Relaxed structures: HgZn2S3

The amount of Cd in HgZn2S3 was varied, by putting it in place of one Hg atom in cells of 48 and 24 atoms. In each cell the atoms and the lattice relaxed.

HgZn2S3 (Pmm2), relaxed in PBEsol:
{"group": "Pmm2", "cell": {"a": 3.884, "b": 11.722, "c": 5.55}, "sites": [["Hg", "2h", 0.5, 0.1734, 0.5027], ["S", "1b", 0, 0.5, 0.2627], ["S", "1c", 0.5, 0, 0.7692], ["S", "2g", 0, 0.1702, 0.2121], ["S", "2h", 0.5, 0.3474, 0.7679], ["Zn", "1a", 0, 0, 0.9974], ["Zn", "1d", 0.5, 0.5, 0.5008], ["Zn", "2g", 0, 0.342, 0.0022]]}

Cd substituting for Hg in HgZn2S3 (Pmm2), 12.5% Cd, relaxed in HSE06:
48
Lattice="-7.8635 -0.0001 -5.6061 7.8635 -0.0001 -5.6061 0 -11.8531 -0.0003" pbc="T T T"
Zn 0 -7.808 -11.2
Zn -0.001 -4.044 -11.2
S 0 -9.84 -10.006
S 0.011 -2.016 -9.999
S 0 -5.927 -9.744
Hg -1.966 -9.806 -8.397
Hg 1.966 -9.809 -8.394
Zn -1.967 -5.926 -8.402
Zn 1.966 -5.925 -8.398
Hg -1.963 -2.048 -8.399
Cd 1.966 -2.042 -8.407
S -5.898 -7.748 -6.915
S -1.966 -7.748 -6.915
S 1.966 -7.749 -6.916
S 5.898 -7.748 -6.915
S -5.898 -4.105 -6.915
S -1.966 -4.105 -6.914
S 1.966 -4.091 -6.926
S 5.898 -4.105 -6.914
S -5.898 -0.001 -6.906
S -1.965 -0.001 -6.906
S 1.966 -0.012 -6.913
S 5.897 -0.001 -6.906
Zn 0.003 -11.852 -5.621
Zn 3.928 -11.852 -5.621
Zn -3.932 -7.808 -5.594
Zn 0 -7.808 -5.596
Zn 3.932 -7.808 -5.596
Zn -3.931 -4.044 -5.594
Zn 0.004 -4.046 -5.597
Zn 3.927 -4.046 -5.597
Zn -3.93 -0.003 -5.62
S -3.932 -9.84 -4.4
S 0.001 -9.838 -4.4
S 3.931 -9.838 -4.4
S -3.943 -2.015 -4.392
S -0.002 -2.015 -4.399
S 3.933 -2.015 -4.399
S -3.932 -5.927 -4.138
S 0.001 -5.926 -4.14
S 3.931 -5.926 -4.14
Hg -1.965 -9.806 -2.791
Hg 1.966 -9.805 -2.79
Zn -1.965 -5.926 -2.796
Zn 1.966 -5.927 -2.796
Hg -1.969 -2.048 -2.793
Hg 1.966 -2.048 -2.791
Zn -0.002 -0.003 -0.014

Cd substituting for Hg in HgZn2S3 (Pmm2), 12.5% Cd, relaxed in PBEsol:
48
Lattice="-7.7638 -0.0002 -5.55 7.7638 -0.0002 -5.55 0 -11.7189 -0.0005" pbc="T T T"
Zn 0 -7.712 -11.087
Zn 0 -4.006 -11.086
S 0 -9.725 -9.922
S 0.014 -1.996 -9.912
S 0 -5.86 -9.641
Hg -1.943 -9.689 -8.31
Hg 1.941 -9.691 -8.307
Zn -1.943 -5.859 -8.321
Zn 1.941 -5.856 -8.316
Hg -1.937 -2.032 -8.311
Cd 1.941 -2.025 -8.321
S 1.941 -4.053 -6.852
S -5.823 -7.648 -6.838
S -1.942 -7.648 -6.839
S 1.941 -7.649 -6.84
S 5.824 -7.648 -6.839
S -5.823 -4.072 -6.838
S -1.942 -4.071 -6.836
S 5.824 -4.071 -6.836
S -5.823 -0.001 -6.83
S -1.942 -0.001 -6.829
S 1.941 -0.015 -6.841
S 5.823 -0.001 -6.829
Zn -3.882 -0.004 -5.562
Zn 0.004 0 -5.566
Zn 3.878 0 -5.566
Zn -3.882 -7.712 -5.537
Zn 0 -7.711 -5.54
Zn 3.882 -7.711 -5.54
Zn -3.882 -4.006 -5.536
Zn 0.004 -4.007 -5.542
Zn 3.877 -4.007 -5.542
S -3.881 -9.725 -4.372
S 0.001 -9.725 -4.375
S 3.881 -9.725 -4.375
S -3.896 -1.996 -4.362
S -0.003 -1.995 -4.371
S 3.885 -1.995 -4.371
S -3.882 -5.86 -4.091
S 0.001 -5.858 -4.095
S 3.881 -5.858 -4.095
Hg -1.939 -9.689 -2.76
Hg 1.941 -9.688 -2.759
Zn -1.939 -5.858 -2.771
Zn 1.941 -5.859 -2.771
Hg -1.945 -2.032 -2.761
Hg 1.941 -2.032 -2.76
Zn 0 -0.003 -0.012

Cd substituting for Hg in HgZn2S3 (Pmm2), 12.5% Cd, relaxed in r2SCAN:
48
Lattice="-7.8109 -0.0003 -5.5939 7.8109 -0.0003 -5.5939 0 -11.8027 -0.0007" pbc="T T T"
Zn 0 -7.767 -11.173
Zn -0.001 -4.036 -11.172
S 0 -9.795 -10.008
S 0.013 -2.011 -9.996
S 0 -5.903 -9.716
Hg -1.955 -9.757 -8.375
Hg 1.953 -9.757 -8.371
Zn -1.955 -5.901 -8.384
Zn 1.953 -5.898 -8.379
Hg -1.952 -2.048 -8.376
Cd 1.953 -2.041 -8.389
S -5.858 -7.698 -6.89
S -1.954 -7.699 -6.891
S 1.953 -7.698 -6.892
S 5.859 -7.699 -6.891
S -5.858 -4.105 -6.889
S -1.954 -4.105 -6.889
S 1.953 -4.085 -6.906
S 5.859 -4.105 -6.889
S -5.858 -0.002 -6.881
S -1.953 -0.001 -6.881
S 1.953 -0.016 -6.895
S 5.859 -0.001 -6.881
Zn -3.905 -7.767 -5.58
Zn -0.001 -7.766 -5.582
Zn 3.906 -7.766 -5.582
Zn -3.905 -4.036 -5.578
Zn 0.005 -4.037 -5.585
Zn 3.9 -4.037 -5.585
Zn -3.904 -0.004 -5.606
Zn 0.005 0.001 -5.612
Zn 3.901 0.001 -5.612
S -3.905 -9.795 -4.414
S 0.002 -9.794 -4.416
S 3.904 -9.794 -4.416
S -3.919 -2.011 -4.402
S -0.001 -2.009 -4.414
S 3.907 -2.009 -4.414
S -3.905 -5.902 -4.122
S 0.001 -5.9 -4.125
S 3.904 -5.9 -4.125
Hg -1.951 -9.757 -2.781
Hg 1.953 -9.756 -2.779
Zn -1.951 -5.9 -2.79
Zn 1.953 -5.901 -2.79
Hg -1.953 -2.048 -2.782
Hg 1.953 -2.048 -2.78
Zn -0.001 -0.004 -0.013

Cd substituting for Hg in HgZn2S3 (Pmm2), 25% Cd, relaxed in HSE06:
24
Lattice="-3.9311 -0.0003 -5.605 3.9311 -0.0003 -5.605 0 -11.8503 -0.0006" pbc="T T T"
Zn 0 -7.807 -11.199
Zn -0.005 -4.044 -11.201
S 0 -9.838 -10.004
S 0.009 -2.015 -9.996
S -0.001 -5.925 -9.743
Hg -1.966 -9.805 -8.394
Hg 1.966 -9.807 -8.393
Zn -1.966 -5.925 -8.4
Zn 1.966 -5.923 -8.397
Hg -1.966 -2.048 -8.399
S -1.966 -7.747 -6.913
S 1.966 -7.747 -6.916
S -1.966 -4.104 -6.912
S 1.966 -4.09 -6.924
S -1.966 -0.002 -6.902
S 1.966 -0.012 -6.912
Zn 0 -7.806 -5.594
Zn 0.005 -4.044 -5.596
Zn 0.005 -0.002 -5.619
S 0 -9.838 -4.399
S -0.009 -2.015 -4.391
S 0.001 -5.925 -4.138
Cd -1.966 -2.042 -2.802
Zn -0.005 -0.002 -0.014

Cd substituting for Hg in HgZn2S3 (Pmm2), 25% Cd, relaxed in PBEsol:
24
Lattice="-3.8815 -0.0004 -5.5478 3.8815 -0.0004 -5.5478 0 -11.7149 -0.0009" pbc="T T T"
Zn -0.001 -7.71 -11.085
Zn -0.006 -4.004 -11.085
S -0.001 -9.723 -9.92
S 0.011 -1.996 -9.906
S -0.001 -5.857 -9.64
Hg -1.941 -9.686 -8.305
Hg 1.941 -9.69 -8.306
Zn -1.941 -5.857 -8.317
Zn 1.941 -5.853 -8.315
Hg -1.941 -2.032 -8.308
Cd 1.941 -2.025 -8.319
S -1.941 -7.646 -6.835
S 1.941 -7.646 -6.839
S -1.941 -4.071 -6.833
S 1.941 -4.051 -6.847
S -1.941 -0.002 -6.824
S 1.941 -0.017 -6.837
Zn 0.005 -0.004 -5.561
Zn 0.001 -7.71 -5.537
Zn 0.006 -4.004 -5.537
S 0.001 -9.723 -4.372
S -0.011 -1.995 -4.359
S 0.001 -5.857 -4.092
Zn -0.005 -0.003 -0.014

Cd substituting for Hg in HgZn2S3 (Pmm2), 25% Cd, relaxed in r2SCAN:
24
Lattice="-3.9052 -0.0006 -5.5916 3.9052 -0.0006 -5.5916 0 -11.7991 -0.0014" pbc="T T T"
Zn -0.001 -7.765 -11.17
Zn -0.007 -4.035 -11.172
S -0.001 -9.794 -10.005
S 0.011 -2.011 -9.992
S -0.001 -5.9 -9.714
Hg -1.953 -9.755 -8.369
Hg 1.953 -9.757 -8.369
Zn -1.953 -5.9 -8.38
Zn 1.953 -5.895 -8.378
Hg -1.953 -2.049 -8.373
S -1.953 -7.697 -6.887
S 1.953 -7.697 -6.891
S -1.953 -4.105 -6.884
S 1.953 -4.083 -6.901
S -1.953 -0.003 -6.875
S 1.953 -0.018 -6.89
Zn 0.001 -7.765 -5.579
Zn 0.007 -4.034 -5.58
Zn 0.006 -0.004 -5.607
S 0.001 -9.793 -4.414
S -0.011 -2.01 -4.4
S 0.001 -5.899 -4.122
Cd -1.953 -2.04 -2.795
Zn -0.006 -0.003 -0.015
